Relaxed structures: CsLi2Cl2I

In CsLi2Cl2I, a fraction x of the Li atoms was replaced by Ag. Every composition used one cell of 12 atoms with 4 of these sites, and the atoms and the lattice relaxed.

Cs2Li3AgCl4I2 (P1), relaxed in PBEsol:
12
Lattice="7.5387 -0.0604 0.2456 -0.0461 5.9583 -0.0297 -2.8221 -0.0197 8.1781" pbc="T T T"
I 2.14 1.538 0.698
Li 4.302 -0.001 1.664
Li 4.282 2.958 1.759
Cl 5.857 1.474 2.406
Cs 0.21 4.548 2.875
Cl 3.624 4.507 3.258
Cl 1.064 1.497 4.974
Cs 4.452 1.265 5.553
Cl -1.299 4.321 5.922
Li 0.367 2.927 6.609
Ag 0.465 5.906 6.884
I 2.559 4.329 7.763

CsLiAgCl2I (P21), relaxed in PBEsol:
{"group": "P2_1", "cell": {"a": 7.547, "b": 5.941, "c": 8.819, "beta": 107.69}, "sites": [["Ag", "2a", 0.3791, 0.0018, 0.8329], ["Cl", "2a", 0.1038, 0.7358, 0.7266], ["Cl", "2a", 0.3689, 0.2695, 0.607], ["Cs", "2a", 0.1657, 0.7424, 0.3579], ["I", "2a", 0.2995, 0.2479, 0.0735], ["Li", "2a", 0.3552, 0.5027, 0.8094]]}

Cs2LiAg3Cl4I2 (P1), relaxed in PBEsol (doubtful: two programs disagree under PBEsol):
12
Lattice="7.552 -0.0566 0.1229 -0.0451 5.8327 0.0244 -2.9737 0.0565 8.5534" pbc="T T T"
I 1.92 1.498 0.618
Ag 4.196 -0.022 1.437
Ag 4.167 2.901 1.507
Cl 6.045 1.429 2.514
Cs 0.158 4.436 3.2
Cl 3.571 4.372 3.531
Cl 0.957 1.55 5.329
Cs 4.387 1.372 5.494
Cl -1.4 4.331 6.268
Li 0.26 2.951 6.98
Ag 0.404 0.028 7.292
I 2.581 4.316 8.01
